Relaxed structures: TlF

Films of TlF with (010) faces were cut to different thicknesses. Each has the bulk's composition, and bare surfaces. The in-plane lattice was held at the bulk's, and all atoms relaxed.

TlF (Pmmn), relaxed in HSE06 (VASP):
{"group": "Pmmn", "origin": 2, "cell": {"a": 4.281, "b": 4.302, "c": 5.711}, "sites": [["F", "2b", 0.25, 0.75, 0.501], ["Tl", "2a", 0.25, 0.25, 0.7415]]}

TlF (Pmmn), relaxed in PBEsol (Quantum ESPRESSO) (doubtful: it relaxed to a cell whose proportions differ from the given one's by over 8%):
{"group": "Pmmn", "origin": 2, "cell": {"a": 4.227, "b": 4.265, "c": 4.973}, "sites": [["F", "2b", 0.25, 0.75, 0.5022], ["Tl", "2a", 0.25, 0.25, 0.7744]]}

TlF (Pmmn), relaxed in r2SCAN (VASP) (doubtful: it relaxed to a cell whose proportions differ from the given one's by over 8%):
{"group": "Pmmn", "origin": 2, "cell": {"a": 4.194, "b": 4.268, "c": 5.151}, "sites": [["F", "2b", 0.25, 0.75, 0.504], ["Tl", "2a", 0.25, 0.25, 0.7693]]}

The (010) surface of TlF (Pmmn), 4.4 Å film, relaxed in HSE06 (VASP):
4
Lattice="5.7016 0 0 0 4.2966 0 0 0 15.2199" pbc="T T F"
Tl 2.113 2.148 6.151
F 3.348 0 6.68
F 2.353 2.148 8.54
Tl 3.589 0 9.069

The (010) surface of TlF (Pmmn), 4.4 Å film, relaxed in PBEsol (Quantum ESPRESSO):
4
Lattice="4.9648 0 0 0 4.2461 0 0 0 15.2199" pbc="T T F"
Tl 1.743 2.123 6.178
F 3.019 0 6.652
F 1.946 2.123 8.568
Tl 3.222 0 9.041

The (010) surface of TlF (Pmmn), 4.4 Å film, relaxed in r2SCAN (VASP):
4
Lattice="5.1428 0 0 0 4.2284 0 0 0 15.2199" pbc="T T F"
Tl 1.701 2.114 6.219
F 3.02 0 6.646
F 2.123 2.114 8.574
Tl 3.442 0 9.001

The (010) surface of TlF (Pmmn), 8.9 Å film, relaxed in HSE06 (VASP):
8
Lattice="5.7016 0 0 0 4.2966 0 0 0 19.6597" pbc="T T F"
Tl 1.562 2.148 6.613
F 2.83 0 6.658
Tl 4.22 0 8.681
F 2.796 2.148 8.752
F 2.906 0 10.907
Tl 1.481 2.148 10.979
Tl 4.14 0 13.047
F 2.871 2.148 13.001

The (010) surface of TlF (Pmmn), 8.9 Å film, relaxed in PBEsol (Quantum ESPRESSO):
8
Lattice="4.9648 0 0 0 4.2461 0 0 0 19.6597" pbc="T T F"
F 2.46 0 6.68
Tl 1.18 2.123 6.685
Tl 3.837 0 8.702
F 2.45 2.123 8.795
F 2.515 0 10.865
Tl 1.128 2.123 10.958
Tl 3.785 0 12.975
F 2.504 2.123 12.98

The (010) surface of TlF (Pmmn), 8.9 Å film, relaxed in r2SCAN (VASP):
8
Lattice="5.1428 0 0 0 4.2284 0 0 0 19.6597" pbc="T T F"
F 2.571 0 6.697
Tl 1.268 2.114 6.653
Tl 3.951 0 8.709
F 2.522 2.114 8.779
F 2.621 0 10.881
Tl 1.191 2.114 10.951
Tl 3.875 0 13.007
F 2.572 2.114 12.963

The (010) surface of TlF (Pmmn), 13.3 Å film, relaxed in HSE06 (VASP):
12
Lattice="5.7016 0 0 0 4.2966 0 0 0 24.0995" pbc="T T F"
Tl 1.565 2.148 6.64
F 2.831 0 6.714
Tl 4.191 0 8.762
F 2.765 2.148 8.798
F 2.84 0 10.959
Tl 1.461 2.148 11.011
Tl 4.241 0 13.088
F 2.862 2.148 13.14
F 2.936 0 15.302
Tl 1.511 2.148 15.338
F 2.871 2.148 17.386
Tl 4.137 0 17.459

The (010) surface of TlF (Pmmn), 13.3 Å film, relaxed in PBEsol (Quantum ESPRESSO):
12
Lattice="4.9648 0 0 0 4.2461 0 0 0 24.0995" pbc="T T F"
F 2.479 0 6.771
Tl 1.198 2.123 6.752
Tl 3.832 0 8.813
F 2.452 2.123 8.869
F 2.485 0 10.967
Tl 1.114 2.123 11.013
Tl 3.85 0 13.086
F 2.479 2.123 13.133
F 2.513 0 15.23
Tl 1.133 2.123 15.286
Tl 3.767 0 17.347
F 2.485 2.123 17.328

The (010) surface of TlF (Pmmn), 13.3 Å film, relaxed in r2SCAN (VASP):
12
Lattice="5.1428 0 0 0 4.2284 0 0 0 24.0995" pbc="T T F"
Tl 1.275 2.114 6.718
F 2.578 0 6.782
Tl 3.94 0 8.812
F 2.516 2.114 8.849
F 2.578 0 10.965
Tl 1.182 2.114 11.01
Tl 3.961 0 13.09
F 2.565 2.114 13.134
F 2.627 0 15.251
Tl 1.203 2.114 15.288
F 2.564 2.114 17.317
Tl 3.868 0 17.382

The (010) surface of TlF (Pmmn), 17.8 Å film, relaxed in HSE06 (VASP):
16
Lattice="5.7016 0 0 0 4.2966 0 0 0 28.5393" pbc="T T F"
Tl 1.624 2.148 6.665
F 2.889 0 6.75
Tl 4.222 0 8.819
F 2.798 2.148 8.838
F 2.854 0 11.007
Tl 1.473 2.148 11.035
Tl 4.217 0 13.172
F 2.842 2.148 13.189
F 2.86 0 15.351
Tl 1.485 2.148 15.367
Tl 4.229 0 17.504
F 2.848 2.148 17.532
F 2.904 0 19.701
Tl 1.48 2.148 19.72
F 2.813 2.148 21.789
Tl 4.078 0 21.875

The (010) surface of TlF (Pmmn), 17.8 Å film, relaxed in PBEsol (Quantum ESPRESSO):
16
Lattice="4.9648 0 0 0 4.2461 0 0 0 28.5393" pbc="T T F"
Tl 1.228 2.123 6.841
F 2.51 0 6.864
Tl 3.857 0 8.911
F 2.477 2.123 8.961
F 2.503 0 11.061
Tl 1.127 2.123 11.094
Tl 3.848 0 13.198
F 2.487 2.123 13.212
F 2.478 0 15.327
Tl 1.117 2.123 15.341
Tl 3.837 0 17.445
F 2.462 2.123 17.478
F 2.488 0 19.578
Tl 1.108 2.123 19.628
Tl 3.737 0 21.698
F 2.454 2.123 21.675

The (010) surface of TlF (Pmmn), 17.8 Å film, relaxed in r2SCAN (VASP):
16
Lattice="5.1428 0 0 0 4.2284 0 0 0 28.5393" pbc="T T F"
Tl 1.299 2.114 6.799
F 2.603 0 6.868
Tl 3.958 0 8.902
F 2.532 2.114 8.933
F 2.589 0 11.052
Tl 1.189 2.114 11.084
Tl 3.952 0 13.194
F 2.564 2.114 13.207
F 2.579 0 15.333
Tl 1.191 2.114 15.346
Tl 3.954 0 17.455
F 2.554 2.114 17.487
F 2.61 0 19.606
Tl 1.185 2.114 19.637
Tl 3.844 0 21.74
F 2.539 2.114 21.671
